Relaxed structures: Sn3Ge4Te7

In Sn3Ge4Te7, one Sn atom in 12 (site 3 of 3) was replaced by Al or Pb. All runs used one cell of 56 atoms, in which the atoms and the lattice relaxed.

Sn3Ge4Te7 (Cm), relaxed in PBEsol:
{"group": "Cm", "cell": {"a": 7.413, "b": 4.276, "c": 25.096, "beta": 95.77}, "sites": [["Ge", "2a", 0.2031, 0.5, 0.1444], ["Ge", "2a", 0.2723, 0, 0.8556], ["Ge", "2a", 0.3426, 0.5, 0.5674], ["Ge", "2a", 0.4142, 0, 0.2789], ["Sn", "2a", 0.0567, 0.5, 0.7116], ["Sn", "2a", 0.1274, 0, 0.4234], ["Sn", "2a", 0.487, 0.5, 0.9999], ["Te", "2a", 0.0584, 0, 0.2203], ["Te", "2a", 0.1287, 0.5, 0.9308], ["Te", "2a", 0.1986, 0, 0.6426], ["Te", "2a", 0.2692, 0.5, 0.3544], ["Te", "2a", 0.3476, 0, 0.0857], ["Te", "2a", 0.4175, 0.5, 0.7971], ["Te", "2a", 0.4877, 0, 0.509]]}

Sn3Ge4Te7 (Cm), relaxed in r2SCAN:
{"group": "Cm", "cell": {"a": 7.466, "b": 4.309, "c": 26.319, "beta": 95.51}, "sites": [["Ge", "2a", 0.2005, 0.5, 0.1414], ["Ge", "2a", 0.2707, 0, 0.8528], ["Ge", "2a", 0.3411, 0.5, 0.5647], ["Ge", "2a", 0.4123, 0, 0.2764], ["Sn", "2a", 0.0556, 0.5, 0.709], ["Sn", "2a", 0.1264, 0, 0.4209], ["Sn", "2a", 0.4852, 0.5, 0.997], ["Te", "2a", 0.06, 0, 0.2228], ["Te", "2a", 0.1304, 0.5, 0.9339], ["Te", "2a", 0.2006, 0, 0.6459], ["Te", "2a", 0.2715, 0.5, 0.3579], ["Te", "2a", 0.3484, 0, 0.0878], ["Te", "2a", 0.4187, 0.5, 0.7993], ["Te", "2a", 0.4894, 0, 0.5113]]}

Al substituting for Sn (site 3 of 3) in Sn3Ge4Te7 (Cm), 1 in 12, relaxed in PBEsol:
56
Lattice="0 -8.5276 0 -7.3588 -4.2638 -0.1577 -4.3448 0 -25.038" pbc="T T T"
Te -9.18 -8.528 -23.419
Te -9.176 -4.264 -23.42
Te -5.498 -6.397 -23.335
Te -5.498 -2.131 -23.335
Ge -10.458 -10.662 -21.565
Ge -10.458 -6.393 -21.565
Ge -6.785 -8.528 -21.485
Ge -6.778 -4.264 -21.472
Te -8.027 -10.657 -20.024
Te -4.352 -8.528 -19.969
Te -8.027 -6.398 -20.024
Te -4.335 -4.264 -19.956
Sn -9.304 -8.528 -17.877
Sn -5.626 -6.4 -17.856
Sn -9.325 -4.264 -17.922
Sn -5.626 -2.128 -17.856
Te -6.89 -4.264 -16.162
Te -6.852 -8.528 -16.118
Te -3.218 -6.408 -16.033
Te -3.218 -2.12 -16.033
Ge -8.163 -10.662 -14.298
Ge -8.163 -6.393 -14.298
Ge -4.505 -4.264 -14.208
Ge -4.465 -8.528 -14.108
Te -9.416 -8.528 -12.872
Te -9.306 -4.264 -12.781
Te -5.779 -6.333 -12.714
Te -5.779 -2.194 -12.714
Sn -7.035 -8.528 -10.711
Al -7.028 -4.264 -10.745
Sn -3.349 -6.4 -10.638
Sn -3.349 -2.128 -10.638
Te -8.215 -10.761 -9.114
Te -8.215 -6.294 -9.114
Te -4.712 -4.264 -9.036
Te -4.599 -8.528 -8.929
Ge -5.9 -10.672 -7.131
Ge -5.9 -6.383 -7.131
Ge -2.218 -4.264 -7.138
Ge -2.204 -8.528 -7.047
Te -7.154 -8.528 -5.691
Te -3.437 -6.375 -5.616
Te -7.126 -4.264 -5.649
Te -3.437 -2.152 -5.616
Ge -4.738 -8.528 -3.76
Ge -1.061 -6.387 -3.661
Ge -4.737 -4.264 -3.739
Ge -1.061 -2.14 -3.661
Te -5.974 -10.651 -2.288
Te -5.974 -6.404 -2.288
Te -2.303 -8.528 -2.211
Te -2.295 -4.264 -2.19
Sn -7.263 -8.528 -0.169
Sn -7.261 -4.264 -0.172
Sn -3.58 -6.398 -0.094
Sn -3.58 -2.13 -0.094

Al substituting for Sn (site 3 of 3) in Sn3Ge4Te7 (Cm), 1 in 12, relaxed in r2SCAN:
56
Lattice="0 -8.593 0 -7.4211 -4.2965 -0.1585 -4.3591 0 -26.2116" pbc="T T T"
Sn -11.684 -8.593 -26.307
Sn -11.682 -4.296 -26.304
Sn -7.971 -6.445 -26.231
Sn -7.971 -2.148 -26.231
Te -9.242 -8.593 -24.595
Te -9.239 -4.296 -24.596
Te -5.528 -6.445 -24.511
Te -5.528 -2.148 -24.511
Ge -10.522 -10.742 -22.489
Ge -10.522 -6.444 -22.489
Ge -6.82 -8.593 -22.407
Ge -6.813 -4.296 -22.402
Te -8.077 -10.741 -21.018
Te -4.373 -8.593 -20.954
Te -8.077 -6.444 -21.018
Te -4.358 -4.296 -20.95
Sn -9.389 -4.296 -18.675
Sn -9.363 -8.593 -18.642
Sn -5.655 -6.447 -18.606
Sn -5.655 -2.146 -18.606
Te -6.903 -8.593 -16.953
Te -6.934 -4.296 -16.983
Te -3.229 -6.45 -16.866
Te -3.229 -2.143 -16.866
Ge -8.209 -10.747 -14.875
Ge -8.209 -6.439 -14.875
Ge -4.522 -4.296 -14.794
Ge -4.476 -8.593 -14.698
Te -9.486 -8.593 -13.517
Te -5.807 -6.397 -13.366
Te -9.367 -4.296 -13.412
Te -5.807 -2.196 -13.366
Sn -7.074 -8.593 -11.172
Al -7.096 -4.296 -11.157
Sn -3.375 -6.453 -11.097
Sn -3.375 -2.14 -11.097
Te -8.283 -10.835 -9.639
Te -8.283 -6.351 -9.639
Te -4.748 -4.296 -9.57
Te -4.633 -8.593 -9.451
Ge -5.942 -10.752 -7.407
Ge -5.942 -6.434 -7.407
Ge -2.226 -4.296 -7.362
Ge -2.214 -8.593 -7.326
Te -7.21 -8.593 -6.023
Te -7.188 -4.296 -6.001
Te -3.472 -6.433 -5.949
Te -3.472 -2.16 -5.949
Ge -4.765 -8.593 -3.832
Ge -1.062 -6.44 -3.756
Ge -4.768 -4.296 -3.837
Ge -1.062 -2.153 -3.756
Te -6.03 -10.737 -2.45
Te -6.03 -6.449 -2.45
Te -2.323 -8.593 -2.372
Te -2.319 -4.296 -2.362

Pb substituting for Sn (site 3 of 3) in Sn3Ge4Te7 (Cm), 1 in 12, relaxed in PBEsol (doubtful: the cells may differ in a second way, such as a distortion that only some of them made, so their differences needn't come from the stated change):
56
Lattice="0 -8.5503 0 -7.5033 -4.2752 -0.1196 -4.3037 0 -24.7067" pbc="T T T"
Te -9.172 -8.55 -23.028
Te -5.419 -6.413 -22.97
Te -9.171 -4.275 -23.028
Te -5.419 -2.137 -22.97
Ge -10.636 -10.689 -21.305
Ge -10.636 -6.412 -21.305
Ge -6.881 -8.55 -21.248
Ge -6.88 -4.275 -21.248
Te -8.011 -10.689 -19.722
Te -4.261 -8.55 -19.658
Te -8.011 -6.411 -19.722
Te -4.262 -4.275 -19.662
Sn -9.437 -8.55 -17.758
Sn -5.693 -6.412 -17.684
Sn -9.439 -4.275 -17.745
Sn -5.693 -2.139 -17.684
Te -6.873 -8.55 -15.914
Te -3.109 -6.406 -15.853
Te -6.863 -4.275 -15.9
Te -3.109 -2.144 -15.853
Ge -8.331 -10.685 -14.18
Ge -4.558 -8.55 -14.152
Ge -8.331 -6.416 -14.18
Ge -4.569 -4.275 -14.116
Te -9.493 -4.275 -12.685
Te -9.459 -8.55 -12.644
Te -5.691 -6.431 -12.608
Te -5.691 -2.119 -12.608
Sn -7.16 -8.55 -10.585
Pb -7.139 -4.275 -10.609
Sn -3.398 -6.414 -10.535
Sn -3.398 -2.137 -10.535
Te -8.342 -10.653 -8.776
Te -4.57 -8.55 -8.754
Te -8.342 -6.448 -8.776
Te -4.536 -4.275 -8.728
Ge -6.077 -10.681 -7.008
Ge -6.077 -6.419 -7.008
Ge -2.327 -8.55 -6.946
Ge -2.3 -4.275 -6.927
Te -7.162 -8.55 -5.462
Te -7.171 -4.275 -5.478
Te -3.423 -6.421 -5.405
Te -3.423 -2.13 -5.405
Ge -4.915 -8.55 -3.672
Ge -4.928 -4.275 -3.681
Ge -1.178 -6.416 -3.617
Ge -1.178 -2.135 -3.617
Te -6.02 -10.689 -2.14
Te -2.267 -8.55 -2.075
Te -6.02 -6.412 -2.14
Te -2.269 -4.275 -2.081
Sn -7.459 -8.55 -0.169
Sn -7.456 -4.275 -0.164
Sn -3.71 -6.412 -0.106
Sn -3.71 -2.138 -0.106

Pb substituting for Sn (site 3 of 3) in Sn3Ge4Te7 (Cm), 1 in 12, relaxed in r2SCAN (doubtful: the cells may differ in a second way, such as a distortion that only some of them made, so their differences needn't come from the stated change):
56
Lattice="0 -8.6281 0 -7.8976 -4.314 -0.0279 -4.225 0 -24.8963" pbc="T T T"
Te -9.284 -8.628 -23.171
Te -5.335 -6.471 -23.156
Te -9.285 -4.314 -23.17
Te -5.335 -2.157 -23.156
Ge -11.054 -10.785 -21.373
Ge -7.107 -8.628 -21.363
Ge -11.054 -6.471 -21.373
Ge -7.107 -4.314 -21.361
Te -8.104 -10.786 -19.801
Te -4.151 -8.628 -19.784
Te -8.104 -6.47 -19.801
Te -4.153 -4.314 -19.786
Sn -9.772 -8.628 -17.805
Sn -5.831 -6.47 -17.781
Sn -9.771 -4.314 -17.8
Sn -5.831 -2.158 -17.781
Te -6.948 -8.628 -16.014
Te -2.996 -6.467 -16.004
Te -6.939 -4.314 -16.004
Te -2.996 -2.161 -16.004
Ge -8.727 -10.785 -14.216
Ge -4.747 -8.628 -14.215
Ge -8.727 -6.471 -14.216
Ge -4.743 -4.314 -14.197
Te -9.753 -4.314 -12.691
Te -9.711 -8.628 -12.64
Te -5.731 -6.477 -12.641
Te -5.731 -2.151 -12.641
Sn -7.454 -8.628 -10.583
Sn -3.474 -6.477 -10.599
Pb -7.42 -4.314 -10.628
Sn -3.474 -2.151 -10.599
Te -8.585 -10.748 -8.795
Te -4.614 -8.628 -8.826
Te -8.585 -6.508 -8.795
Te -4.578 -4.314 -8.823
Ge -6.424 -10.772 -6.995
Ge -2.474 -8.628 -6.985
Ge -6.424 -6.484 -6.995
Ge -2.448 -4.314 -6.977
Te -7.402 -8.628 -5.429
Te -3.46 -6.476 -5.425
Te -7.406 -4.314 -5.445
Te -3.46 -2.152 -5.425
Ge -5.243 -8.628 -3.626
Ge -1.308 -6.476 -3.62
Ge -5.253 -4.314 -3.639
Ge -1.308 -2.152 -3.62
Te -6.221 -10.786 -2.061
Te -6.221 -6.47 -2.061
Te -2.276 -8.628 -2.044
Te -2.275 -4.314 -2.049
Sn -7.896 -8.628 -0.066
Sn -7.896 -4.314 -0.06
Sn -3.946 -6.47 -0.049
Sn -3.946 -2.158 -0.049
